LaYbSeS2 (Cmc21)

LaYbSeS2 was derived from LaYbS3 (Cmcm) by replacing 33.3% of the S by Se in an ordered pattern.

VASP relaxed the cell in r2SCAN, with PBE PAW potentials (S, Se, La, Yb_3), a 450 eV cutoff, Gaussian smearing of 0.02 eV. That geometry also served for the hybrid HSE06 (VASP).

Computing times, on virtual CPUs of a shared Intel Xeon server
Method | k-points | One run
r2SCAN (VASP) | 7×7×3 | 2.5 min on 8 CPUs
HSE06 (VASP) | 4×4×2 | 12 min on 16 CPUs
One run is the wall time to compute the 10-atom cell from scratch, at fixed geometry with those k-points, plus any analysis of its bands, orbitals and charges, which differs between methods.

The formation energy's elemental references include the S8 molecule. r2SCAN: The 4f electrons are frozen in the core as in Yb3+, so there are no 4f levels or moments. HSE06: The 4f electrons are frozen in the core as in Yb3+, so there are no 4f levels or moments.

The crystal is orthorhombic (Cmc21). Its primitive cell in fractional coordinates:
a, b, c = 6.746, 6.746, 9.59 Å; α, β, γ = 90°, 90°, 145.54°
S 0.083 0.917 0.2502
S 0.917 0.083 0.7502
S 0.3594 0.6406 0.4383
S 0.6406 0.3594 0.9383
Se 0.6406 0.3594 0.5613
Se 0.3594 0.6406 0.0613
La 0.7408 0.2592 0.253
La 0.2592 0.7408 0.753
Yb 0.0067 0.9933 0.9972
Yb 0.9933 0.0067 0.4972

At 0 K, PBEsol in the program VASP finds no imaginary vibration at the zone centre. Its r2SCAN energy of mixing from LaYbS3 and LaYbSe3 in the Cmcm structure is −11 meV/atom.

Method | Band gap (eV) | Formation energy (eV/atom) | Volume per atom (Å³) | Bulk modulus (GPa)
r2SCAN | 1.03 | −2.443 | 24.69 | 75
HSE06 | 1.45 | n/a | n/a | n/a

In r2SCAN the gap is indirect; the valence edge is mainly S p and Se p; the conduction edge is mainly Yb d and La d. PBEsol in the program VASP disagrees on the band gap, giving 0.50 eV. The machine-learned potential MACE-MPA-0 has no result, as it relaxes the crystal to another structure.